Relaxed structures: SnGe3Si2N8

In SnGe3Si2N8, one Ge atom in 6 (site 3 of 3) was replaced by Al or Bi. All runs used one cell of 28 atoms, in which the atoms and the lattice relaxed.

Al substituting for Ge (site 3 of 3) in SnGe3Si2N8 (Pm), 1 in 6, spin-polarized, relaxed in PBEsol (VASP):
28
Lattice="0 6.1431 0 -3.8714 0 7.0668 7.925 -3.0716 0.0007" pbc="T T T"
N 5.728 -0.011 0.038
N 5.728 3.082 0.038
N 2.583 1.536 0.266
N 2.576 4.607 0.295
Si 2.594 -0.015 1.208
Si 2.594 3.086 1.208
Si 5.678 0.001 1.742
Si 5.678 3.07 1.742
N 6.432 -1.536 2.249
N 1.144 0.005 2.229
N 4.019 0.011 2.232
N 6.444 1.536 2.223
N 1.144 3.066 2.229
N 4.019 3.061 2.232
Ge 0.284 1.536 2.834
Ge 0.29 4.607 2.834
Ge 3.786 -0.007 4.059
Ge 3.786 3.079 4.059
N 2.863 -1.536 4.436
N 2.886 1.536 4.452
N -0.068 4.607 4.648
N -0.048 1.536 4.676
N -2.592 0.004 5.017
N -2.592 3.067 5.017
Ge -1.744 1.536 5.476
Al -1.725 4.607 5.509
Sn 1.482 -1.536 5.92
Sn 1.525 1.536 5.944

Bi substituting for Ge (site 3 of 3) in SnGe3Si2N8 (Pm), 1 in 6, relaxed in PBEsol (VASP):
28
Lattice="0 6.2517 0 -3.6305 0 7.0137 7.8902 -3.1258 0.2536" pbc="T T T"
N 2.67 1.563 0.339
N 2.886 4.689 0.568
Si 2.722 0.025 1.379
Si 2.722 3.101 1.379
Si 5.803 0.013 1.9
Si 5.803 3.113 1.9
N 1.243 0.007 2.31
N 1.243 3.119 2.31
N 6.545 -1.563 2.381
N 4.126 0.057 2.388
N 6.584 1.563 2.381
N 4.126 3.069 2.388
Ge 0.37 1.563 2.861
Ge 0.392 4.689 2.973
Ge 3.765 -0.076 4.177
Ge 3.765 3.202 4.177
N 2.743 -1.563 4.496
N 0.17 1.563 4.709
N 3.17 1.563 4.746
N -0.053 4.689 4.766
N 5.409 -2.893 4.981
N 5.409 -0.233 4.981
Ge -1.495 1.563 5.435
Bi -2.021 4.689 5.71
Sn 1.427 -1.563 6.129
Sn 1.648 1.563 6.095
N 2.121 -0.019 7.195
N 2.121 3.144 7.195
